Computed properties of HfZrNb2N4 (Pmmm)

The starting structure is that of HfTiN2 (P4/mmm), with Ti replaced by Nb and half of the Hf replaced by Zr in one ordered arrangement.

Method
We optimised the atoms and lattice with plane-wave PBE in Quantum ESPRESSO, keeping the symmetry. For comparison we relaxed it with the machine-learned potential MACE-MPA-0.

Computing times, on virtual CPUs of a shared server
Method | k-points | One run
PBE (Quantum ESPRESSO) | 12×8×6 | 1.9 min on 6 CPUs
MACE-MPA-0 | n/a | under 1 s on 1 CPU
One run is the wall time to compute the 8-atom cell from scratch, at fixed geometry with those k-points, plus any analysis of its bands, orbitals and charges, which differs between methods.

A machine-learned potential finds that this structure, once disturbed, distorts and gains at least 18 meV per atom. The density of states is a broadened average over interpolated bands, and can be 20% or more from the value at the Fermi level itself. The k-mesh alone can make changes of about 3% in the density of states, so its trend here is hardly resolved.

Structure
data_HfZrNb2N4
_symmetry_space_group_name_H-M 'Pmmm'
_symmetry_Int_Tables_number 47
_cell_length_a 3.174
_cell_length_b 4.494
_cell_length_c 6.364
_cell_angle_alpha 90
_cell_angle_beta 90
_cell_angle_gamma 90
loop_
_atom_site_label
_atom_site_fract_x
_atom_site_fract_y
_atom_site_fract_z
N1 0 0.5 0
N2 0.5 0 0.2444
N3 0 0.5 0.5
Zr1 0 0 0.5
Nb1 0.5 0.5 0.2517
Hf1 0 0 0

Properties
Formation energy (eV/atom): PBE gives −1.365, MACE-MPA-0 gives −1.372
Volume per atom (Å³): PBE gives 11.35, MACE-MPA-0 gives 11.54
Bulk modulus (GPa): MACE-MPA-0 gives 272
Density of states at E_F (states/eV per atom): PBE gives 0.46

It has no band gap in PBE.

Stability
At 0 K, MACE-MPA-0 finds it unstable, with imaginary vibration at the zone centre (down to 61i cm⁻¹).